Relaxed structures: La2ScSn2

In La2ScSn2, every Sc atom was replaced by Zr, Lu or Hf. Each began in the structure of La2ScSn2, and the atoms and the lattice relaxed within its symmetry.

La2ScSn2 (Immm), relaxed in PBEsol:
{"group": "Immm", "cell": {"a": 4.603, "b": 6.534, "c": 9.793}, "sites": [["La", "4i", 0, 0, 0.2981], ["Sc", "2b", 0, 0.5, 0.5], ["Sn", "4g", 0, 0.2727, 0]]}

La2ScSn2 (Immm), relaxed in r2SCAN+D3(BJ)-ATM:
{"group": "Immm", "cell": {"a": 4.636, "b": 6.582, "c": 9.95}, "sites": [["La", "4i", 0, 0, 0.298], ["Sc", "2b", 0, 0.5, 0.5], ["Sn", "4g", 0, 0.2727, 0]]}

La2ScSn2 (Immm), relaxed in HSE06:
{"group": "Immm", "cell": {"a": 4.654, "b": 6.597, "c": 9.953}, "sites": [["La", "4i", 0, 0, 0.299], ["Sc", "2b", 0, 0.5, 0.5], ["Sn", "4g", 0, 0.272, 0]]}

La2ZrSn2 (Immm), relaxed in PBEsol:
{"group": "Immm", "cell": {"a": 4.491, "b": 6.623, "c": 9.802}, "sites": [["La", "4i", 0, 0, 0.2927], ["Sn", "4g", 0, 0.2778, 0], ["Zr", "2b", 0, 0.5, 0.5]]}

La2ZrSn2 (Immm), relaxed in r2SCAN+D3(BJ)-ATM:
{"group": "Immm", "cell": {"a": 4.532, "b": 6.64, "c": 10.034}, "sites": [["La", "4i", 0, 0, 0.2945], ["Sn", "4g", 0, 0.2767, 0], ["Zr", "2b", 0, 0.5, 0.5]]}

La2ZrSn2 (Immm), relaxed in HSE06:
{"group": "Immm", "cell": {"a": 4.563, "b": 6.584, "c": 10.105}, "sites": [["La", "4i", 0, 0, 0.2959], ["Sn", "4g", 0, 0.2752, 0], ["Zr", "2b", 0, 0.5, 0.5]]}

La2LuSn2 (Immm), relaxed in PBEsol:
{"group": "Immm", "cell": {"a": 4.688, "b": 6.704, "c": 9.648}, "sites": [["La", "4i", 0, 0, 0.2978], ["Lu", "2b", 0, 0.5, 0.5], ["Sn", "4g", 0, 0.2805, 0]]}

La2LuSn2 (Immm), relaxed in r2SCAN+D3(BJ)-ATM:
{"group": "Immm", "cell": {"a": 4.714, "b": 6.719, "c": 9.896}, "sites": [["La", "4i", 0, 0, 0.298], ["Lu", "2b", 0, 0.5, 0.5], ["Sn", "4g", 0, 0.2798, 0]]}

La2LuSn2 (Immm), relaxed in HSE06:
{"group": "Immm", "cell": {"a": 4.746, "b": 6.756, "c": 9.898}, "sites": [["La", "4i", 0, 0, 0.2992], ["Lu", "2b", 0, 0.5, 0.5], ["Sn", "4g", 0, 0.2801, 0]]}

La2HfSn2 (Immm), relaxed in PBEsol:
{"group": "Immm", "cell": {"a": 4.497, "b": 6.547, "c": 9.842}, "sites": [["Hf", "2b", 0, 0.5, 0.5], ["La", "4i", 0, 0, 0.2945], ["Sn", "4g", 0, 0.2753, 0]]}

La2HfSn2 (Immm), relaxed in r2SCAN+D3(BJ)-ATM:
{"group": "Immm", "cell": {"a": 4.531, "b": 6.57, "c": 10.037}, "sites": [["Hf", "2b", 0, 0.5, 0.5], ["La", "4i", 0, 0, 0.2951], ["Sn", "4g", 0, 0.2746, 0]]}

La2HfSn2 (Immm), relaxed in HSE06:
{"group": "Immm", "cell": {"a": 4.564, "b": 6.538, "c": 10.09}, "sites": [["Hf", "2b", 0, 0.5, 0.5], ["La", "4i", 0, 0, 0.2958], ["Sn", "4g", 0, 0.2742, 0]]}

La2LuSn2 (Immm), held on the lattice of La2ScSn2, relaxed in r2SCAN:
{"group": "Immm", "cell": {"a": 4.653, "b": 6.609, "c": 10.005}, "sites": [["La", "4i", 0, 0, 0.2971], ["Lu", "2b", 0, 0.5, 0.5], ["Sn", "4g", 0, 0.2804, 0]]}

La2LuSn2 (Immm), held on the lattice of La2ScSn2, relaxed in PBEsol:
{"group": "Immm", "cell": {"a": 4.603, "b": 6.534, "c": 9.793}, "sites": [["La", "4i", 0, 0, 0.2965], ["Lu", "2b", 0, 0.5, 0.5], ["Sn", "4g", 0, 0.2807, 0]]}

La2LuSn2 (Immm), held on the lattice of La2ScSn2, relaxed in r2SCAN+D3(BJ)-ATM:
{"group": "Immm", "cell": {"a": 4.637, "b": 6.582, "c": 9.949}, "sites": [["La", "4i", 0, 0, 0.2969], ["Lu", "2b", 0, 0.5, 0.5], ["Sn", "4g", 0, 0.2805, 0]]}

La2LuSn2 (Immm), held on the lattice of La2ScSn2, relaxed in HSE06:
{"group": "Immm", "cell": {"a": 4.653, "b": 6.598, "c": 9.951}, "sites": [["La", "4i", 0, 0, 0.298], ["Lu", "2b", 0, 0.5, 0.5], ["Sn", "4g", 0, 0.2808, 0]]}
